Relaxed structures: CoSi

One point defect at a time was put into CoSi: Co vacancy; Si-on-Co antisite; B interstitial. The perfect cell has 32 atoms. Its lattice was held, and the atoms relaxed.

A neutral Co vacancy in CoSi (P213), 32-atom cell, relaxed in r2SCAN (VASP):
{"group": "R3", "cell": {"a": 12.399, "c": 7.593}, "sites": [["Co", "9b", 0.048, 0.1998, 0.953], ["Co", "9b", 0.0485, 0.7018, 0.9496], ["Co", "9b", 0.1325, 0.0142, 0.6195], ["Co", "9b", 0.1576, 0.4549, 0.9504], ["Co", "9b", 0.1657, 0.3337, 0.4783], ["Si", "3a", 0, 0, 0.8562], ["Si", "9b", 0.0019, 0.5012, 0.8433], ["Si", "9b", 0.0204, 0.3856, 0.3855], ["Si", "9b", 0.022, 0.8853, 0.3869], ["Si", "9b", 0.0314, 0.8119, 0.7167], ["Si", "9b", 0.1906, 0.7162, 0.716]]}

A neutral Si-on-Co antisite in CoSi (P213), 32-atom cell, relaxed in r2SCAN (VASP):
{"group": "R3", "cell": {"a": 12.399, "c": 7.593}, "sites": [["Co", "9b", 0.0497, 0.6986, 0.9484], ["Co", "9b", 0.0499, 0.1945, 0.9564], ["Co", "9b", 0.1353, 0.0153, 0.617], ["Co", "9b", 0.1616, 0.4609, 0.9455], ["Co", "9b", 0.1637, 0.3346, 0.4801], ["Si", "3a", 0, 0, 0.1494], ["Si", "3a", 0, 0, 0.8318], ["Si", "9b", 0.0007, 0.5001, 0.8424], ["Si", "9b", 0.0174, 0.3824, 0.3856], ["Si", "9b", 0.0208, 0.8777, 0.4], ["Si", "9b", 0.0303, 0.8129, 0.7202], ["Si", "9b", 0.1803, 0.7224, 0.7106]]}

A neutral B interstitial in CoSi (P213), 32-atom cell, relaxed in r2SCAN (VASP):
{"group": "R3", "cell": {"a": 12.399, "c": 7.593}, "sites": [["B", "3a", 0, 0, 0.4504], ["Co", "3a", 0, 0, 0.1769], ["Co", "9b", 0.0441, 0.7025, 0.9505], ["Co", "9b", 0.0497, 0.1996, 0.9532], ["Co", "9b", 0.1311, 0.0174, 0.6158], ["Co", "9b", 0.1487, 0.4499, 0.9521], ["Co", "9b", 0.1681, 0.3397, 0.4831], ["Si", "3a", 0, 0, 0.8551], ["Si", "9b", 0.0196, 0.386, 0.388], ["Si", "9b", 0.0252, 0.864, 0.3777], ["Si", "9b", 0.0353, 0.8157, 0.7208], ["Si", "9b", 0.1664, 0.3354, 0.1763], ["Si", "9b", 0.1901, 0.7194, 0.7219]]}

A neutral B interstitial in CoSi (P213), 32-atom cell, relaxed in PBEsol (VASP):
{"group": "R3", "cell": {"a": 12.407, "c": 7.598}, "sites": [["B", "3a", 0, 0, 0.4525], ["Co", "3a", 0, 0, 0.1776], ["Co", "9b", 0.0443, 0.7025, 0.9506], ["Co", "9b", 0.0497, 0.1995, 0.953], ["Co", "9b", 0.1311, 0.017, 0.6163], ["Co", "9b", 0.1488, 0.4498, 0.9519], ["Co", "9b", 0.1683, 0.3398, 0.483], ["Si", "3a", 0, 0, 0.8549], ["Si", "9b", 0.0198, 0.386, 0.388], ["Si", "9b", 0.0256, 0.8646, 0.3773], ["Si", "9b", 0.035, 0.8153, 0.7209], ["Si", "9b", 0.1664, 0.3355, 0.1759], ["Si", "9b", 0.1903, 0.7195, 0.7218]]}
